Relaxed structures: AgCu5P

One point defect at a time was put into AgCu5P: Cu-on-P antisite; Cu vacancy (12-fold site); Ag vacancy. The perfect cell has 28 atoms. Its lattice was held, and the atoms relaxed.

A neutral Cu-on-P antisite in AgCu5P (P4/mmm), 28-atom cell, relaxed in r2SCAN:
{"group": "I4/mmm", "cell": {"a": 7.714, "c": 12.411}, "sites": [["Ag", "8f", 0.25, 0.25, 0.25], ["Cu", "2b", 0, 0, 0.5], ["Cu", "4d", 0, 0.5, 0.25], ["Cu", "4e", 0, 0, 0.2593], ["Cu", "16n", 0, 0.2481, 0.1048], ["Cu", "16n", 0, 0.2557, 0.3932], ["P", "2a", 0, 0, 0], ["P", "4c", 0, 0.5, 0]]}

A neutral Cu-on-P antisite in AgCu5P (P4/mmm), 28-atom cell, relaxed in PBEsol:
{"group": "I4/mmm", "cell": {"a": 7.64, "c": 12.408}, "sites": [["Ag", "8f", 0.25, 0.25, 0.25], ["Cu", "2b", 0, 0, 0.5], ["Cu", "4d", 0, 0.5, 0.25], ["Cu", "4e", 0, 0, 0.2574], ["Cu", "16n", 0, 0.2483, 0.1046], ["Cu", "16n", 0, 0.2557, 0.3932], ["P", "2a", 0, 0, 0], ["P", "4c", 0, 0.5, 0]]}

A neutral Cu vacancy (12-fold site) in AgCu5P (P4/mmm), 28-atom cell, relaxed in r2SCAN:
{"group": "I4/mmm", "cell": {"a": 7.714, "c": 12.411}, "sites": [["Ag", "8h", 0.2429, 0.2429, 0], ["Cu", "2b", 0, 0, 0.5], ["Cu", "4c", 0, 0.5, 0], ["Cu", "16n", 0, 0.2476, 0.3568], ["Cu", "16n", 0, 0.2533, 0.1479], ["P", "4d", 0, 0.5, 0.25], ["P", "4e", 0, 0, 0.2442]]}

A neutral Cu vacancy (12-fold site) in AgCu5P (P4/mmm), 28-atom cell, relaxed in PBEsol:
{"group": "I4/mmm", "cell": {"a": 7.64, "c": 12.408}, "sites": [["Ag", "8h", 0.2425, 0.2425, 0], ["Cu", "2b", 0, 0, 0.5], ["Cu", "4c", 0, 0.5, 0], ["Cu", "16n", 0, 0.2485, 0.357], ["Cu", "16n", 0, 0.252, 0.1481], ["P", "4d", 0, 0.5, 0.25], ["P", "4e", 0, 0, 0.2467]]}

A neutral Ag vacancy in AgCu5P (P4/mmm), 28-atom cell, relaxed in r2SCAN:
{"group": "I4/mmm", "cell": {"a": 7.714, "c": 12.411}, "sites": [["Ag", "2a", 0, 0, 0], ["Ag", "4c", 0, 0.5, 0], ["Cu", "8h", 0.2482, 0.2482, 0.5], ["Cu", "16n", 0, 0.2394, 0.3602], ["Cu", "16n", 0, 0.2508, 0.1466], ["P", "8f", 0.25, 0.25, 0.25]]}

A neutral Ag vacancy in AgCu5P (P4/mmm), 28-atom cell, relaxed in PBEsol:
{"group": "I4/mmm", "cell": {"a": 7.64, "c": 12.408}, "sites": [["Ag", "2a", 0, 0, 0], ["Ag", "4c", 0, 0.5, 0], ["Cu", "8h", 0.2478, 0.2478, 0.5], ["Cu", "16n", 0, 0.2402, 0.3592], ["Cu", "16n", 0, 0.2509, 0.1464], ["P", "8f", 0.25, 0.25, 0.25]]}
